Relaxed structures: In5P4Sb

Films of In5P4Sb were cut with (010) or (100) faces. Each has the bulk's composition, and bare surfaces. Indices refer to the conventional cell of the ordered crystal (Imm2). On the cubic axes of the simpler crystal in which P and Sb aren't told apart, (010) is of the type {110} and (100) is of the type {110}. The in-plane lattice was held at the bulk's, and all atoms relaxed.

In5P4Sb (Imm2), relaxed in HSE06 (VASP):
{"group": "Imm2", "cell": {"a": 4.257, "b": 21.321, "c": 6.015}, "sites": [["In", "2b", 0, 0.5, 0.0394], ["In", "4d", 0, 0.109, 0.9908], ["In", "4d", 0, 0.3004, 0.9905], ["P", "4d", 0, 0.2041, 0.2486], ["P", "4d", 0, 0.3956, 0.2512], ["Sb", "2a", 0, 0, 0.2486]]}

The (010) surface of In5P4Sb (Imm2), 10.6 Å film, relaxed in HSE06 (VASP):
10
Lattice="6.0162 0 0 0 4.2576 0 0 0 21.6861" pbc="T T F"
P 4.5 2.129 6.321
In 5.664 0 7.043
In 3.061 2.129 8.435
P 1.629 0 8.625
In 0.324 0 10.843
Sb 4.56 2.129 10.843
P 1.629 0 13.061
In 3.061 2.129 13.252
In 5.664 0 14.643
P 4.5 2.129 15.365

The (010) surface of In5P4Sb (Imm2), 10.6 Å film, relaxed in PBEsol (VASP):
10
Lattice="5.9942 0 0 0 4.2438 0 0 0 21.6861" pbc="T T F"
P 4.476 2.122 6.316
In 5.63 0 7.077
In 3.059 2.122 8.438
P 1.631 0 8.635
In 0.332 0 10.843
Sb 4.544 2.122 10.843
P 1.631 0 13.052
In 3.059 2.122 13.248
In 5.63 0 14.61
P 4.476 2.122 15.37

The (010) surface of In5P4Sb (Imm2), 10.6 Å film, relaxed in r2SCAN (VASP):
10
Lattice="6.021 0 0 0 4.2643 0 0 0 21.6861" pbc="T T F"
P 4.501 2.132 6.309
In 5.664 0 7.037
In 3.067 2.132 8.429
P 1.632 0 8.619
In 0.33 0 10.843
Sb 4.565 2.132 10.843
P 1.632 0 13.067
In 3.067 2.132 13.257
In 5.664 0 14.649
P 4.501 2.132 15.378

The (100) surface of In5P4Sb (Imm2), 8.5 Å film, relaxed in HSE06 (VASP):
40
Lattice="6.0162 0 0 0 21.3247 0 0 0 19.3657" pbc="T T F"
Sb 4.528 10.662 5.879
P 4.549 2.199 6.344
P 4.483 6.28 6.324
P 4.483 15.045 6.324
P 4.549 19.125 6.344
In 3.468 0 6.938
In 3.253 8.386 6.936
In 3.253 12.939 6.936
In 3.222 4.22 7.046
In 3.222 17.105 7.046
In 0.029 10.662 8.29
In 5.859 6.389 8.472
In 5.859 14.936 8.472
In 5.806 2.282 8.57
P 1.362 8.472 8.61
P 1.362 12.852 8.61
In 5.806 19.043 8.57
P 1.35 4.314 8.732
P 1.35 17.011 8.732
Sb 1.39 0 8.76
P 4.359 6.349 10.633
Sb 4.398 10.662 10.605
P 4.359 14.976 10.633
P 4.37 2.19 10.756
In 2.798 8.381 10.796
In 2.798 12.944 10.796
P 4.37 19.135 10.756
In 2.851 4.273 10.894
In 2.851 17.051 10.894
In 3.037 0 11.076
In 0.214 6.443 12.32
In 0.214 14.882 12.32
In 0.245 2.277 12.43
In 0.46 10.662 12.427
In 0.245 19.048 12.43
P 1.475 4.382 13.042
P 1.541 8.463 13.022
P 1.541 12.862 13.022
P 1.475 16.942 13.042
Sb 1.52 0 13.486

The (100) surface of In5P4Sb (Imm2), 8.5 Å film, relaxed in PBEsol (VASP):
40
Lattice="5.9942 0 0 0 21.2501 0 0 0 19.3657" pbc="T T F"
Sb 4.51 10.625 5.878
P 4.544 2.19 6.343
P 4.477 6.253 6.32
P 4.477 14.998 6.32
P 4.544 19.06 6.343
In 3.465 0 6.973
In 3.254 8.353 6.963
In 3.254 12.897 6.963
In 3.218 4.202 7.073
In 3.218 17.049 7.073
In 0.022 10.625 8.285
In 5.829 6.369 8.476
In 5.829 14.881 8.476
In 5.773 2.278 8.579
P 1.349 8.444 8.614
P 1.349 12.806 8.614
In 5.773 18.972 8.579
P 1.337 4.302 8.743
P 1.337 16.948 8.743
Sb 1.376 0 8.775
P 4.334 6.323 10.623
Sb 4.373 10.625 10.59
P 4.334 14.927 10.623
P 4.346 2.181 10.752
In 2.776 8.347 10.787
In 2.776 12.903 10.787
P 4.346 19.069 10.752
In 2.832 4.256 10.89
In 2.832 16.994 10.89
In 3.019 0 11.081
In 0.221 6.423 12.293
In 0.221 14.827 12.293
In 0.257 2.272 12.402
In 0.468 10.625 12.393
In 0.257 18.978 12.402
P 1.48 4.372 13.046
P 1.547 8.435 13.023
P 1.547 12.815 13.023
P 1.48 16.878 13.046
Sb 1.513 0 13.488

The (100) surface of In5P4Sb (Imm2), 8.5 Å film, relaxed in r2SCAN (VASP):
40
Lattice="6.021 0 0 0 21.349 0 0 0 19.3657" pbc="T T F"
Sb 4.535 10.675 5.864
P 4.559 2.202 6.332
P 4.491 6.288 6.319
P 4.491 15.061 6.319
P 4.559 19.147 6.332
In 3.475 0 6.924
In 3.255 8.396 6.926
In 3.255 12.953 6.926
In 3.226 4.224 7.033
In 3.226 17.125 7.033
In 0.022 10.675 8.289
In 5.861 6.399 8.473
In 5.861 14.95 8.473
In 5.806 2.286 8.566
P 1.362 8.484 8.606
P 1.362 12.865 8.606
In 5.806 19.063 8.566
Sb 1.39 0 8.749
P 1.35 4.32 8.726
P 1.35 17.029 8.726
P 4.361 6.354 10.64
Sb 4.4 10.675 10.617
P 4.361 14.995 10.64
P 4.373 2.191 10.759
In 2.796 8.388 10.799
In 2.796 12.961 10.799
P 4.373 19.158 10.759
In 2.851 4.276 10.892
In 2.851 17.073 10.892
In 3.032 0 11.076
In 0.215 6.45 12.333
In 0.215 14.899 12.333
In 0.245 2.279 12.439
In 0.465 10.675 12.441
In 0.245 19.07 12.439
P 1.48 4.386 13.047
P 1.548 8.472 13.034
P 1.548 12.877 13.034
P 1.48 16.963 13.047
Sb 1.524 0 13.501
